Pb2HgS2Se (P-3m1)

This crystal was modelled from Pb2CdS2Se (P-3m1; itself made from PbS by substitution) by replacing Cd by Hg.

Structure relaxed by HSE06 in our DFT code. Also run on that structure: the hybrid DSH+SOC (our DFT code). Relaxed separately: r2SCAN (our DFT code).

Computing times, on virtual CPUs of a shared AMD EPYC server
Method | k-points | One run
HSE06 (our DFT code) | 7×7×3 | 60 s on 2 CPUs
HSE06 (VASP) | 4×4×2 | not given
r2SCAN (our DFT code) | 7×7×3 | 22 s on 1 CPU
GLLB-SC (GPAW) | 7×7×3 | not given
OFR2 (VASP) | 7×7×3 | not given
DSH+SOC (our DFT code) | 4×4×2 | 3.5 min on 2 CPUs
One run is the wall time to compute the 6-atom cell from scratch, at fixed geometry with those k-points, plus any analysis of its bands, orbitals and charges, which differs between methods. One run of DSH+SOC (our DFT code) leaves out the run for its permittivity. Semilocal runs correct the energies, forces and stresses of HSE06 (VASP) for a coarse k-mesh, and a single run's time leaves them out.

A machine-learned potential finds that this structure, once disturbed, distorts and gains at least 59 meV per atom. The formation energy's elemental references include the S8 molecule. DSH is the doubly screened hybrid on PBE, with full exact exchange at short range, a share 1/ε∞ at long range, and a range that follows from the valence electrons' density. By the cell's electronic permittivity in r2SCAN, 1/ε∞ is 5.8%.

The crystal is trigonal (P-3m1). Its primitive cell in POSCAR format:
Pb2HgS2Se
1.0
4.1745 0 0
-2.0873 3.6152 0
0 0 10.0835
S Se Hg Pb
2 1 1 2
Direct
0.6667 0.3333 0.6443
0.3333 0.6667 0.3557
0 0 0
0 0 0.5
0.3333 0.6667 0.8154
0.6667 0.3333 0.1846

Hg has 6 S at 2.82 Å; Pb has 3 S at 2.96 and 3 Se at 3.05 Å.

Property | HSE06 | r2SCAN | DSH+SOC
Band gap (eV) | 0.75 | 0.45 | 0.57
Formation energy (eV/atom) | −0.380 | −0.462 | n/a
Volume per atom (Å³) | 25.36 | 25.49 | n/a
Harmonic-mean electron mass (m_e) | n/a | 0.214 | n/a
Harmonic-mean hole mass (m_e) | n/a | 0.53 | n/a

In HSE06 the gap is indirect. PBEsol in our DFT code disagrees on the band gap, giving 0.15 eV. All-electron LDA (VWN) in the program FLEUR disagrees on the band gap, giving 0.16 eV.

At 0 K, PBEsol in our DFT code finds it unstable against strain.